Relaxed structures: CoRuSi2

Hydrostatic pressure was applied to CoRuSi2. The atoms and the lattice relaxed at each pressure.

CoRuSi2 (P4mm), at 3 GPa, relaxed in PBE (Quantum ESPRESSO):
{"group": "P4mm", "cell": {"a": 3.065, "c": 5.188}, "sites": [["Co", "1b", 0.5, 0.5, 0.3105], ["Ru", "1a", 0, 0, 0.6661], ["Si", "1a", 0, 0, 0.1549], ["Si", "1b", 0.5, 0.5, 0.8686]]}

CoRuSi2 (P4mm), at 6 GPa, relaxed in PBE (Quantum ESPRESSO):
{"group": "P4mm", "cell": {"a": 3.051, "c": 5.166}, "sites": [["Co", "1b", 0.5, 0.5, 0.3113], ["Ru", "1a", 0, 0, 0.6652], ["Si", "1a", 0, 0, 0.1547], ["Si", "1b", 0.5, 0.5, 0.8689]]}

CoRuSi2 (P4mm), at 9 GPa, relaxed in PBE (Quantum ESPRESSO):
{"group": "P4mm", "cell": {"a": 3.038, "c": 5.145}, "sites": [["Co", "1b", 0.5, 0.5, 0.312], ["Ru", "1a", 0, 0, 0.6644], ["Si", "1a", 0, 0, 0.1544], ["Si", "1b", 0.5, 0.5, 0.8691]]}

CoRuSi2 (P4mm), at 12 GPa, relaxed in PBE (Quantum ESPRESSO):
{"group": "P4mm", "cell": {"a": 3.026, "c": 5.126}, "sites": [["Co", "1b", 0.5, 0.5, 0.3126], ["Ru", "1a", 0, 0, 0.6638], ["Si", "1a", 0, 0, 0.1542], ["Si", "1b", 0.5, 0.5, 0.8694]]}
